Zn7SSe6 (Imm2)

The starting structure is that of ZnSe (F-43m), with 1/7 of the Se replaced by S in one ordered arrangement.

Method
VASP relaxed the cell in PBEsol, with PBE PAW potentials (S, Zn, Se), a 450 eV cutoff, Gaussian smearing of 0.02 eV. A copy was also relaxed with the machine-learned potential PET-OMAD-S.

Computing times, on virtual CPUs of a shared server
Method | k-points | One run
PBEsol (VASP) | 6×6×6 | 4.5 min on 4 CPUs
PET-OMAD-S | n/a | under 1 s on 1 CPU
One run is the wall time to compute the 14-atom cell from scratch, at fixed geometry with those k-points, plus any analysis of its bands, orbitals and charges, which differs between methods.

The formation energy's elemental references include the S8 molecule.

Structure
The crystal is orthorhombic (Imm2). Its primitive cell in extended XYZ format, in Å:
14
Lattice="3.9596 0 0 0 0 5.5927 -1.9798 -13.8613 2.7964" pbc="T T T"
S 1.98 0 4.198
Zn 0 0 5.482
Zn 1.98 -1.88 2.819
Zn 0 -3.939 5.611
Zn 1.98 -5.914 2.813
Zn 0 -7.947 5.609
Zn 1.98 -9.923 2.815
Zn 0 -11.981 5.615
Se 0 -1.926 1.393
Se 1.98 -3.906 4.193
Se 0 -5.94 1.401
Se 1.98 -7.921 4.197
Se 0 -9.955 6.989
Se 1.98 -11.935 4.19

Stability
At 0 K, PET-OMAD-S finds no imaginary vibration in a supercell of 56 atoms.

Properties
Band gap (eV): PBEsol gives 1.28
Formation energy (eV/atom): PBEsol gives −0.683, PET-OMAD-S gives −0.692
Volume per atom (Å³): PBEsol gives 21.93, PET-OMAD-S gives 21.89
Bulk modulus (GPa): PET-OMAD-S gives 64
Harmonic-mean electron mass (m_e): PBEsol gives 0.102
Harmonic-mean hole mass (m_e): PBEsol gives 0.24

In PBEsol the gap is direct; the valence edge is mainly Se p; the conduction edge is mainly Zn s and Se s.